Relaxed structures: Ti2AlC

In Ti2AlC, one Ti atom in 16 was replaced by Mn, Zr or Ta. All runs used one cell of 32 atoms, in which the atoms and the lattice relaxed.

Mn substituting for Ti in Ti2AlC (P63/mmc), 1 in 16, spin-polarized, relaxed in PBEsol (VASP):
{"group": "P3m1", "cell": {"a": 6.037, "c": 13.558}, "sites": [["Al", "1a", 0, 0, 0.7501], ["Al", "1c", "2/3", "1/3", 0.2511], ["Al", "3d", 0.1618, 0.3237, 0.2465], ["Al", "3d", 0.5002, 0.0005, 0.7507], ["C", "1b", "1/3", "2/3", 0.0012], ["C", "1b", "1/3", "2/3", 0.4983], ["C", "3d", 0.3277, 0.1638, 0.0034], ["C", "3d", 0.3339, 0.167, 0.499], ["Mn", "1a", 0, 0, 0.0777], ["Ti", "1a", 0, 0, 0.4158], ["Ti", "1c", "2/3", "1/3", 0.5829], ["Ti", "1c", "2/3", "1/3", 0.9203], ["Ti", "3d", 0.0012, 0.5006, 0.0867], ["Ti", "3d", 0.1656, 0.3312, 0.9177], ["Ti", "3d", 0.1669, 0.3338, 0.5831], ["Ti", "3d", 0.5002, 0.0003, 0.4137]]}

Zr substituting for Ti in Ti2AlC (P63/mmc), 1 in 16, relaxed in PBEsol (VASP):
{"group": "P3m1", "cell": {"a": 6.111, "c": 13.705}, "sites": [["Al", "1a", 0, 0, 0.7495], ["Al", "1c", "2/3", "1/3", 0.2491], ["Al", "3d", 0.0013, 0.5007, 0.749], ["Al", "3d", 0.1736, 0.3473, 0.2542], ["C", "1b", "1/3", "2/3", 0.5015], ["C", "1b", "1/3", "2/3", 0.9985], ["C", "3d", 0.3328, 0.1664, 0.5007], ["C", "3d", 0.3393, 0.1696, 0.9962], ["Ti", "1a", 0, 0, 0.4171], ["Ti", "1c", "2/3", "1/3", 0.5837], ["Ti", "1c", "2/3", "1/3", 0.9136], ["Ti", "3d", 0.0001, 0.5, 0.081], ["Ti", "3d", 0.1664, 0.3328, 0.5836], ["Ti", "3d", 0.167, 0.334, 0.9152], ["Ti", "3d", 0.5, 0, 0.4189], ["Zr", "1a", 0, 0, 0.091]]}

Ta substituting for Ti in Ti2AlC (P63/mmc), 1 in 16, relaxed in PBEsol (VASP):
{"group": "P3m1", "cell": {"a": 6.087, "c": 13.624}, "sites": [["Al", "1a", 0, 0, 0.7496], ["Al", "1c", "2/3", "1/3", 0.2506], ["Al", "3d", 0.0002, 0.5001, 0.7495], ["Al", "3d", 0.1678, 0.3356, 0.2508], ["C", "1b", "1/3", "2/3", 0.5], ["C", "1b", "1/3", "2/3", 0.9996], ["C", "3d", 0.3331, 0.1666, 0.4999], ["C", "3d", 0.3347, 0.1674, 0.9992], ["Ta", "1a", 0, 0, 0.086], ["Ti", "1a", 0, 0, 0.4163], ["Ti", "1c", "2/3", "1/3", 0.5832], ["Ti", "1c", "2/3", "1/3", 0.9167], ["Ti", "3d", 0, 0.5, 0.4167], ["Ti", "3d", 0.0005, 0.5002, 0.0839], ["Ti", "3d", 0.1666, 0.3332, 0.5833], ["Ti", "3d", 0.1672, 0.3344, 0.9159]]}
